Relaxed structures: ZrNb5N6

In ZrNb5N6, every Zr atom was replaced by Ti or Hf. Each began in the structure of ZrNb5N6, and the atoms and the lattice relaxed within its symmetry.

ZrNb5N6 (R32), relaxed in LDA (Quantum ESPRESSO):
{"group": "R32", "cell": {"a": 5.147, "c": 16.399}, "sites": [["N", "18f", 0.0002, 0.6615, 0.0847], ["Nb", "6c", 0, 0, 0.3333], ["Nb", "9e", 0, 0.3337, 0.5], ["Zr", "3a", 0, 0, 0]]}

TiNb5N6 (R32), relaxed in PBEsol (VASP):
{"group": "R32", "cell": {"a": 5.111, "c": 16.301}, "sites": [["N", "18f", 0.0001, 0.6689, 0.0831], ["Nb", "6c", 0, 0, 0.3333], ["Nb", "9e", 0, 0.3333, 0.5], ["Ti", "3a", 0, 0, 0]]}

TiNb5N6 (R32), relaxed in LDA (Quantum ESPRESSO):
{"group": "R32", "cell": {"a": 5.082, "c": 16.207}, "sites": [["N", "18f", 0.0001, 0.6693, 0.083], ["Nb", "6c", 0, 0, 0.3333], ["Nb", "9e", 0, 0.3334, 0.5], ["Ti", "3a", 0, 0, 0]]}

HfNb5N6 (R32), relaxed in PBEsol (VASP):
{"group": "R32", "cell": {"a": 5.162, "c": 16.476}, "sites": [["Hf", "3a", 0, 0, 0], ["N", "18f", 0, 0.6646, 0.0844], ["Nb", "6c", 0, 0, 0.3333], ["Nb", "9e", 0, 0.333, 0.5]]}

HfNb5N6 (R32), relaxed in LDA (Quantum ESPRESSO):
{"group": "R32", "cell": {"a": 5.134, "c": 16.387}, "sites": [["Hf", "3a", 0, 0, 0], ["N", "18f", 0, 0.6644, 0.0844], ["Nb", "6c", 0, 0, 0.3333], ["Nb", "9e", 0, 0.3332, 0.5]]}
